Relaxed structures: Y2Pd2Cu3

Films of Y2Pd2Cu3 were cut with (001), (100) or (110) faces. Each has the bulk's composition, and bare surfaces. Indices refer to the conventional cell of the ordered crystal (C2/m). The in-plane lattice was held at the bulk's, and all atoms relaxed.

The (001) surface of Y2Pd2Cu3 (C2/m), 11.8 Å film, relaxed in r2SCAN (VASP):
14
Lattice="5.2528 0.0105 0 -1.7523 3.9059 0 0 0 23.9544" pbc="T T F"
Cu 1.26 2.911 6.57
Y 3.963 1.778 7.475
Pd 1.359 0.61 7.735
Cu 1.376 2.963 8.978
Pd 3.037 1.363 10.229
Y 0.442 0.198 10.444
Cu 1.414 2.98 11.523
Cu -0.739 2.015 12.431
Y 1.985 0.891 13.51
Pd 2.89 3.643 13.725
Cu -0.701 2.032 14.976
Pd 1.068 0.479 16.22
Y 1.965 3.227 16.479
Cu -0.585 2.084 17.384

The (001) surface of Y2Pd2Cu3 (C2/m), 11.8 Å film, relaxed in PBEsol (GPAW):
14
Lattice="5.2014 -0.0012 0 -1.7437 3.8869 0 0 0 23.9544" pbc="T T F"
Cu 1.289 2.913 6.599
Y 3.965 1.779 7.528
Pd 1.384 0.621 7.768
Cu 1.363 2.946 9.012
Pd 3.029 1.359 10.232
Y 0.46 0.206 10.453
Cu 1.413 2.969 11.542
Cu -0.756 1.996 12.412
Y 1.942 0.871 13.501
Pd 2.83 3.604 13.722
Cu -0.705 2.018 14.942
Pd 1.017 0.456 16.186
Y 1.894 3.184 16.426
Cu -0.632 2.051 17.355

The (110) surface of Y2Pd2Cu3 (C2/m), 7.7 Å film, relaxed in r2SCAN (VASP):
14
Lattice="6.3896 0.0283 0 -1.7049 4.9685 0 0 0 19.6066" pbc="T T F"
Y 4.32 0.167 6.739
Pd 0.845 0.291 6.658
Cu 2.307 2.265 7.433
Cu 4.549 3.197 7.843
Cu 0.538 3.748 8.141
Y 0.459 0.874 9.298
Pd 3.82 1.136 9.263
Pd -0.865 3.219 10.343
Y 2.496 3.481 10.309
Cu 2.417 0.607 11.466
Cu 4.796 1.186 11.764
Cu 0.648 2.09 12.174
Pd 2.11 4.064 12.948
Y -1.365 4.188 12.868

The (110) surface of Y2Pd2Cu3 (C2/m), 7.7 Å film, relaxed in PBEsol (GPAW):
14
Lattice="6.3482 0.0059 0 -1.7111 4.9118 0 0 0 19.6066" pbc="T T F"
Y 4.33 0.157 6.73
Pd 0.827 0.297 6.676
Cu 2.289 2.243 7.459
Cu 4.562 3.123 7.857
Cu 0.579 3.813 8.226
Pd 3.785 1.063 9.248
Y 0.391 0.912 9.284
Y 2.53 3.378 10.323
Pd -0.864 3.227 10.358
Cu 2.342 0.477 11.381
Cu 4.707 1.172 11.749
Cu 0.632 2.047 12.147
Pd 2.094 3.992 12.93
Y -1.409 4.133 12.876
